Relaxed structures: CaF2

In CaF2, one F atom in 32 was replaced by O or S. All runs used one cell of 48 atoms, in which the atoms and the lattice relaxed.

O substituting for F in CaF2 (Fm-3m), 1 in 32, spin-polarized, relaxed in PBEsol:
{"group": "I-43m", "cell": {"a": 10.851}, "sites": [["Ca", "8c", 0.126, 0.126, 0.126], ["Ca", "24g", 0.125, 0.125, 0.625], ["F", "6b", 0, 0, 0.5], ["F", "8c", 0.2494, 0.2494, 0.7506], ["F", "12d", 0, 0.25, 0.5], ["F", "12e", 0, 0, 0.2508], ["F", "24g", 0.0003, 0.2503, 0.2503], ["O", "2a", 0, 0, 0]]}

S substituting for F in CaF2 (Fm-3m), 1 in 32, spin-polarized, relaxed in PBEsol:
{"group": "I-43m", "cell": {"a": 10.96}, "sites": [["Ca", "8c", 0.1384, 0.1384, 0.1384], ["Ca", "24g", 0.1223, 0.1223, 0.6251], ["F", "6b", 0, 0, 0.5], ["F", "8c", 0.2416, 0.2416, 0.7584], ["F", "12d", 0, 0.25, 0.5], ["F", "12e", 0, 0, 0.2594], ["F", "24g", 0.0056, 0.2525, 0.2525], ["S", "2a", 0, 0, 0]]}
